Relaxed structures: NpAu2Ge2

In NpAu2Ge2, a fraction x of the Np atoms was replaced by La. Every composition used one cell of 10 atoms with 2 of these sites, and the atoms and the lattice relaxed.

NpAu2Ge2 (Fmmm), spin-polarized, not the ground state, relaxed in PBEsol (VASP):
{"group": "Fmmm", "cell": {"a": 5.968, "b": 5.979, "c": 10.754}, "sites": [["Au", "8f", 0.25, 0.25, 0.25], ["Ge", "8i", 0, 0, 0.389], ["Np", "4a", 0, 0, 0]]}

LaNpAu4Ge4 (Cmmm), unstable to distortion according to a learned potential, relaxed in PBEsol+D3(BJ)-ATM (our DFT code):
{"group": "Cmmm", "cell": {"a": 6.031, "b": 10.412, "c": 6.046}, "sites": [["Au", "8m", 0.25, 0.25, 0.2529], ["Ge", "4i", 0, 0.3858, 0], ["Ge", "4j", 0, 0.1127, 0.5], ["La", "2a", 0, 0, 0], ["Np", "2c", 0, 0.5, 0.5]]}

LaNpAu4Ge4 (Cmmm), unstable to distortion according to a learned potential, relaxed in r2SCAN (our DFT code):
{"group": "Cmmm", "cell": {"a": 6.307, "b": 10.187, "c": 6.337}, "sites": [["Au", "8m", 0.25, 0.25, 0.2544], ["Ge", "4i", 0, 0.3806, 0], ["Ge", "4j", 0, 0.1174, 0.5], ["La", "2a", 0, 0, 0], ["Np", "2c", 0, 0.5, 0.5]]}

LaAu2Ge2 (Fmmm), relaxed in PBEsol (VASP):
{"group": "Fmmm", "cell": {"a": 6.246, "b": 6.272, "c": 10.398}, "sites": [["Au", "8f", 0.25, 0.25, 0.25], ["Ge", "8i", 0, 0, 0.3818], ["La", "4a", 0, 0, 0]]}

LaAu2Ge2 (Fmmm), relaxed in PBEsol+D3(BJ)-ATM (our DFT code):
{"group": "Fmmm", "cell": {"a": 6.168, "b": 6.183, "c": 10.362}, "sites": [["Au", "8f", 0.25, 0.25, 0.25], ["Ge", "8i", 0, 0, 0.383], ["La", "4a", 0, 0, 0]]}

LaAu2Ge2 (Fmmm), relaxed in r2SCAN (our DFT code):
{"group": "Fmmm", "cell": {"a": 6.317, "b": 6.351, "c": 10.449}, "sites": [["Au", "8f", 0.25, 0.25, 0.25], ["Ge", "8i", 0, 0, 0.3819], ["La", "4a", 0, 0, 0]]}
